Computed properties of Mn2FeGa (F-43m)

The starting structure is a calculated one from the Open Quantum Materials Database.

Our DFT code relaxed the cell in PBEsol, with our DFT code's soft PAW datasets, plane waves to 420 eV, Gaussian smearing of 0.1 eV. That geometry also served for the hybrid HSE06 (our DFT code) and r2SCAN (VASP). A copy was also relaxed with the machine-learned potential MACE-MPA-0.

Computing times, on virtual CPUs of a shared AMD EPYC server
Method | k-points | One run
PBEsol (our DFT code) | 12×12×12 | 27 s on 1 CPU
r2SCAN (VASP) | 12×12×12 | not given
HSE06 (our DFT code) | 11×11×11 | 53 s on 12 CPUs
HISS (our DFT code) | 11×11×11 | 69 s on 12 CPUs
MACE-MPA-0 | n/a | under 1 s on 1 CPU
PBEsol+DMFT (w2dynamics) | 10×10×10 | not given
One run is the wall time to compute the 4-atom cell from scratch, at fixed geometry with those k-points, plus any analysis of its bands, orbitals and charges, which differs between methods. DMFT's k-points and times are for primitive cells, which can have fewer atoms, and one run covers its bands and all the iterations of its loop.

The formation energy's elemental references include antiferromagnetic fcc Mn. The Fermi velocity is from interpolated bands, which at times puts it 10 to 20% too low. HSE06 tends to make a metal's bands too wide and its moments too large, so a GGA is often nearer to measurement. The density of states is a broadened average over interpolated bands, and can be 20% or more from the value at the Fermi level itself. Bulk Mn2FeGa was computed with parallel spins. At its relaxed geometry under PBEsol, one antiparallel start ends about 30 meV per magnetic atom higher, and no other order was tried.

Property | Method and value
Formation energy (eV/atom) | MACE-MPA-0 gives −0.058
Spin moment per atom (μB) | HSE06 gives 2.40, r2SCAN gives 1.75
Volume per atom (Å³) | MACE-MPA-0 gives 12.25
Bulk modulus (GPa) | MACE-MPA-0 gives 147
Density of states at E_F (states/eV per atom) | HSE06 gives 0.63, r2SCAN gives 0.58
Mean Fermi velocity (10⁵ m/s) | r2SCAN gives 2.2

Local-orbital LDA in the program CP2K has no result, as it didn't converge within the allowed steps. Dynamical mean-field theory (PBEsol+DMFT in w2dynamics; U = 6.6 eV and J = 0.82 eV on Fe d; U = 6 eV and J = 0.76 eV on Mn d) describes the paramagnet at 600 K. Such results depend on U and J. The paramagnet is a bad metal, in which d electrons of Mn scatter too strongly to form quasiparticles, so it has no mass enhancement. It has unscreened d moments of up to 2.5 μB.

At 0 K, PBEsol finds no imaginary vibration at the zone centre.

The crystal is cubic (F-43m). Its primitive cell in extended XYZ format, in Å:
4
Lattice="0 2.8351 2.8351 2.8351 0 2.8351 2.8351 2.8351 0" pbc="T T T"
Mn 0 0 0
Mn 4.253 4.253 4.253
Fe 2.835 2.835 2.835
Ga 1.418 1.418 1.418